Computed properties of Mg2Sc2Pd5Pt7 (I-42m)

Mg2Sc2Pd5Pt7 was built from MgScPd6 (P4/mmm) by replacing 58.3% of the Pd by Pt in an ordered pattern.

The geometry is from r2SCAN (our DFT code, 500 eV cutoff) under symmetry constraints. Values from the hybrid HSE06 (our DFT code), the machine-learned potential MACE-MPA-0 and the hybrid HSEsol (our DFT code) follow a separate relaxation.

Computing times, on virtual CPUs of a shared AMD EPYC server
Method | k-points | One run
r2SCAN (our DFT code) | 6×6×6 | 2.5 min on 1 CPU
r2SCAN (VASP) | 6×6×6 | not given
MS1 (VASP) | 6×6×6 | not given
r2SCAN+SOC (our DFT code) | 6×6×6 | 2.8 min on 4 CPUs
HSE06 (our DFT code) | 6×6×6 | 83 s on 16 CPUs
HSEsol (our DFT code) | 6×6×6 | 2.4 min on 16 CPUs
MACE-MPA-0 | n/a | under 1 s on 1 CPU
One run is the wall time to compute the 16-atom cell from scratch, at fixed geometry with those k-points, plus any analysis of its bands, orbitals and charges, which differs between methods.

HSE06 tends to make a metal's bands too wide and its moments too large, so a GGA is often nearer to measurement. HSEsol tends to make a metal's bands too wide and its moments too large, so a GGA is often nearer to measurement. HSEsol is HSE06's screened hybrid on PBEsol in place of PBE. The density of states is a broadened average over interpolated bands, and can be 20% or more from the value at the Fermi level itself.

Property | r2SCAN | HSE06 | MACE-MPA-0 | HSEsol
Formation energy (eV/atom) | −0.801 | −0.887 | −0.774 | n/a
Volume per atom (Å³) | 15.44 | 15.42 | 16.00 | 15.00
Bulk modulus (GPa) | n/a | n/a | 152 | n/a
Density of states within 0.4 eV of E_F (states/eV per atom) | 0.77 | 0.64 | n/a | 0.62

It has no band gap in r2SCAN, and the states at the Fermi level are mainly Pt d and Pd d. It has none in HSE06 or HSEsol either.

At 0 K, MACE-MPA-0 finds no imaginary vibration in a supercell of 64 atoms. Its r2SCAN energy of mixing from MgScPd6 and MgScPt6 in the P4/mmm structure is −6 meV/atom.

The crystal is tetragonal (I-42m). Its primitive cell in extended XYZ format, in Å:
16
Lattice="-3.9652 3.9652 0 -3.9652 -3.9652 0 3.9652 0 7.8577" pbc="T T T"
Mg 0 0 3.929
Mg -3.965 0 3.929
Sc 0 0 0
Sc -3.965 0 0
Pt -1.983 1.983 7.846
Pt -1.983 1.983 0.012
Pt -1.983 -1.983 3.929
Pt -3.961 -1.983 1.984
Pt -3.969 1.983 1.984
Pt 1.983 0.004 5.874
Pt -1.983 -0.004 5.874
Pd -1.983 1.983 3.929
Pd -0.003 1.983 5.88
Pd 0.003 -1.983 5.88
Pd -5.948 -0.003 1.978
Pd -1.983 0.003 1.978